Relaxed structures: CuH

Films of CuH with (11-20) faces were cut to different thicknesses. Each has the bulk's composition, and bare surfaces. The in-plane lattice was held at the bulk's, and all atoms relaxed.

The (11-20) surface of CuH (P63mc), 4.2 Å film, relaxed in PBEsol (GPAW):
12
Lattice="4.4996 0 0 0 4.8988 0 0 0 15.8282" pbc="T T F"
H 2.799 0.958 6.259
H 0.549 3.941 6.259
Cu 4.365 0.533 6.688
Cu 2.115 4.365 6.688
H 0.682 1.549 7.914
Cu 2.426 1.732 7.914
Cu 0.177 3.167 7.914
H 2.932 3.35 7.914
Cu 4.365 0.533 9.14
Cu 2.115 4.365 9.14
H 2.799 0.958 9.569
H 0.549 3.941 9.569

The (11-20) surface of CuH (P63mc), 5.7 Å film, relaxed in PBEsol (GPAW):
16
Lattice="4.4996 0 0 0 4.8988 0 0 0 17.2424" pbc="T T F"
H 2.835 0.843 6.29
H 0.585 4.056 6.29
Cu 4.39 0.587 6.922
Cu 2.14 4.312 6.922
Cu 2.271 1.794 7.6
Cu 0.021 3.105 7.6
H 0.628 1.594 8.038
H 2.878 3.305 8.038
H 2.878 0.855 9.205
H 0.628 4.043 9.205
Cu 0.021 0.655 9.643
Cu 2.271 4.244 9.643
Cu 2.14 1.862 10.32
Cu 4.39 3.036 10.32
H 0.585 1.607 10.952
H 2.835 3.292 10.952

The (11-20) surface of CuH (P63mc), 7.1 Å film, relaxed in PBEsol (GPAW):
20
Lattice="4.4996 0 0 0 4.8988 0 0 0 18.6565" pbc="T T F"
H 2.696 0.962 6.322
H 0.447 3.937 6.322
Cu 4.191 0.46 6.844
Cu 1.941 4.439 6.844
H 0.686 1.542 7.751
H 2.936 3.356 7.751
Cu 2.396 1.755 7.959
Cu 0.146 3.144 7.959
H 2.916 0.814 9.328
Cu 0.204 0.888 9.328
Cu 2.454 4.011 9.328
H 0.666 4.084 9.328
Cu 2.396 1.755 10.698
Cu 0.146 3.144 10.698
H 0.686 1.542 10.905
H 2.936 3.356 10.905
Cu 4.191 0.46 11.813
Cu 1.941 4.439 11.813
H 2.696 0.962 12.335
H 0.447 3.937 12.335

The (11-20) surface of CuH (P63mc), 8.5 Å film, relaxed in PBEsol (GPAW):
24
Lattice="4.4996 0 0 0 4.8988 0 0 0 20.0706" pbc="T T F"
H 2.66 0.945 6.325
H 0.41 3.954 6.325
Cu 4.158 0.475 6.863
Cu 1.909 4.424 6.863
H 0.641 1.534 7.787
H 2.89 3.365 7.787
Cu 2.336 1.776 7.922
Cu 0.087 3.123 7.922
H 2.947 0.816 9.277
H 0.698 4.083 9.277
Cu 0.194 0.855 9.384
Cu 2.443 4.044 9.384
Cu 2.443 1.594 10.687
Cu 0.194 3.305 10.687
H 0.698 1.633 10.794
H 2.947 3.266 10.794
Cu 0.087 0.674 12.149
Cu 2.336 4.225 12.149
H 2.89 0.916 12.284
H 0.641 3.983 12.284
Cu 1.909 1.975 13.208
Cu 4.158 2.924 13.208
H 0.41 1.505 13.746
H 2.66 3.394 13.746
